Relaxed structures: InSb

In InSb, one In atom in 12 (site 1 of 2) was replaced by Sc or Y. All runs used one cell of 24 atoms, in which the atoms and the lattice relaxed.

InSb (Cmcm), relaxed in PBEsol:
{"group": "Cmcm", "cell": {"a": 5.976, "b": 6.282, "c": 17.319}, "sites": [["In", "4c", 0, 0.0606, 0.25], ["In", "8f", 0, 0.3943, 0.0864], ["Sb", "4c", 0, 0.4451, 0.75], ["Sb", "8f", 0, 0.1051, 0.5763]]}

Sc substituting for In (site 1 of 2) in InSb (Cmcm), 1 in 12, relaxed in PBEsol:
24
Lattice="5.9524 0 0 0 -6.2529 0 -2.9762 3.1264 -17.2713" pbc="T T T"
Sb 2.976 -2.526 -16.114
Sb 0 0.628 -15.975
In 0 -2.45 -15.793
In 2.976 0.626 -15.747
Sb 0 -3.459 -12.997
In 2.976 -3.46 -12.973
In 0 -0.334 -12.934
Sb 2.976 -0.332 -12.91
In 0 -2.5 -10.16
In 2.976 0.676 -10.114
Sb 2.976 -2.498 -9.932
Sb 0 0.6 -9.793
Sb 2.976 -3.723 -7.247
In 2.976 -0.562 -7.153
In 0 -3.981 -7.101
Sb 0 -0.854 -7.132
Sb 0 -2.738 -4.318
In 2.976 -2.442 -4.318
Sc 0 0.337 -4.318
Sb 2.976 0.596 -4.318
In 0 -3.981 -1.534
Sb 0 -0.854 -1.504
In 2.976 -0.562 -1.483
Sb 2.976 -3.723 -1.388

Y substituting for In (site 1 of 2) in InSb (Cmcm), 1 in 12, relaxed in PBEsol:
24
Lattice="5.9779 0 0 0 -6.2829 0 -2.9889 3.1414 -17.3582" pbc="T T T"
Sb 2.989 -2.52 -16.136
Sb 0 0.612 -16.036
In 0 -2.506 -15.871
In 2.989 0.645 -15.765
Sb 0 -3.561 -13.072
In 2.989 -3.563 -12.994
In 0 -0.421 -13.043
Sb 2.989 -0.42 -12.966
In 0 -2.496 -10.272
In 2.989 0.636 -10.166
Sb 2.989 -2.529 -10.001
Sb 0 0.622 -9.901
Sb 2.989 -3.677 -7.302
Sb 0 -0.847 -7.315
In 0 -3.959 -7.203
In 2.989 -0.49 -7.164
Sb 0 -2.871 -4.34
In 2.989 -2.325 -4.34
Y 0 0.22 -4.34
Sb 2.989 0.724 -4.34
In 0 -3.959 -1.476
In 2.989 -0.49 -1.515
Sb 2.989 -3.677 -1.378
Sb 0 -0.847 -1.364
